Relaxed structures: Ge2SbInS5

Sheets with different numbers of (0001) layers were taken from layered Ge2SbInS5, stacked as in the bulk. Indices refer to the conventional cell of the ordered crystal (P3m1). Each sheet stands free in vacuum, and its atoms and in-plane lattice relaxed.

A sheet of Ge2SbInS5 (P3m1), 1 layer, relaxed in rVV10:
9
Lattice="3.904 0 0 -1.952 3.381 0 0 0 25.6867" pbc="T T F"
S 1.952 1.127 6.49
In 0 0 7.715
S 0 2.254 9.534
Ge 1.952 1.127 11.095
S 0 0 12.683
Ge 0 2.254 14.283
S 1.952 1.127 15.846
Sb 0 0 17.739
S 0 2.254 19.196

A sheet of Ge2SbInS5 (P3m1), 2 layers, relaxed in rVV10:
18
Lattice="3.9081 0 0 -1.9541 3.3845 0 0 0 41.107" pbc="T T F"
S 1.954 1.128 6.478
In 0 0 7.701
S 0 2.256 9.519
Ge 1.954 1.128 11.078
S 0 0 12.664
Ge 0 2.256 14.263
S 1.954 1.128 15.822
Sb 0 0 17.713
S 0 2.256 19.17
S 1.954 1.128 21.936
In 0 0 23.163
S 0 2.256 24.975
Ge 1.954 1.128 26.538
S 0 0 28.121
Ge 0 2.256 29.721
S 1.954 1.128 31.281
Sb 0 0 33.173
S 0 2.256 34.628
